Relaxed structures: H3AlS3

One point defect at a time was put into H3AlS3: S vacancy (site 1 of 3); Al vacancy. The perfect cell has 28 atoms. Its lattice was held, and the atoms relaxed.

H3AlS3 (P212121), relaxed in PBE (GPAW):
{"group": "P2_12_12_1", "cell": {"a": 6.554, "b": 6.559, "c": 9.36}, "sites": [["Al", "4a", 0.2494, 0.0025, 0.2493], ["H", "4a", 0.0424, 0.7989, 0.004], ["H", "4a", 0.067, 0.3234, 0.9465], ["H", "4a", 0.2002, 0.4539, 0.2315], ["S", "4a", 0.0552, 0.3157, 0.185], ["S", "4a", 0.0685, 0.3236, 0.7989], ["S", "4a", 0.2339, 0.8825, 0.9996]]}

H3AlS3 (P212121), relaxed in revPBE+D3(BJ) (SIESTA):
{"group": "P2_12_12_1", "cell": {"a": 6.259, "b": 6.415, "c": 9.107}, "sites": [["Al", "4a", 0.2498, 0.999, 0.4993], ["H", "4a", 0.081, 0.2499, 0.7522], ["H", "4a", 0.0866, 0.33, 0.2861], ["H", "4a", 0.2188, 0.4651, 0.015], ["S", "4a", 0.0713, 0.3141, 0.0711], ["S", "4a", 0.0825, 0.3245, 0.4429], ["S", "4a", 0.1122, 0.0356, 0.749]]}

A neutral S vacancy (site 1 of 3) in H3AlS3 (P212121), 28-atom cell, relaxed in PBE (GPAW):
27
Lattice="0 6.5537 0 6.559 0 0 0 0 -9.3596" pbc="T T T"
H 5.191 3.592 -9.226
S 0.479 1.18 -8.975
S 6.095 4.518 -8.74
H 0.498 1.207 -7.594
S 4.156 0.111 -7.085
H 3.543 1.333 -7.058
H 2.963 4.658 -7.066
S 2.329 3.443 -7.012
S 0.484 1.323 -5.377
H 5.822 5.075 -5.073
H 1.345 0.333 -4.941
Al 4.963 6.407 -4.779
H 4.753 2.911 -4.693
Al 1.93 3.091 -4.671
S 2.722 5.312 -4.272
S 3.928 1.999 -4.116
H 2.733 5.317 -2.888
H 0.328 1.866 -2.499
S 0.884 3.12 -2.478
H 6.216 5.168 -2.355
S 5.649 6.411 -2.383
H 3.816 2.137 -1.819
S 2.816 5.246 -0.653
S 3.729 2.065 -0.456
H 1.914 6.208 -0.232
Al 1.555 3.294 -0.051
Al 4.909 6.512 -0.053

A neutral S vacancy (site 1 of 3) in H3AlS3 (P212121), 28-atom cell, relaxed in revPBE+D3(BJ) (SIESTA):
27
Lattice="0 6.415 0 6.2585 0 0 0 0 -9.1072" pbc="T T T"
H 4.87 3.444 -8.971
S 0.5 1.11 -8.694
S 5.772 4.373 -8.39
H 0.552 1.096 -7.274
S 3.852 0.17 -6.901
H 3.429 1.494 -6.855
H 2.769 4.75 -6.88
S 2.338 3.419 -6.843
S 0.467 1.236 -5.3
H 5.562 4.834 -5.006
H 1.377 0.259 -4.8
Al 4.769 6.234 -4.673
H 4.588 2.966 -4.564
Al 1.776 3.075 -4.55
S 2.556 5.263 -4.099
S 3.772 2.015 -3.989
H 2.547 5.284 -2.665
H 0.343 1.642 -2.414
S 0.714 2.99 -2.403
H 5.895 4.854 -2.313
S 5.507 6.188 -2.342
H 3.719 2.163 -1.914
S 2.651 5.186 -0.706
S 3.6 2.049 -0.527
H 1.73 6.176 -0.219
Al 4.685 6.35 -0.06
Al 1.481 3.231 -0.047
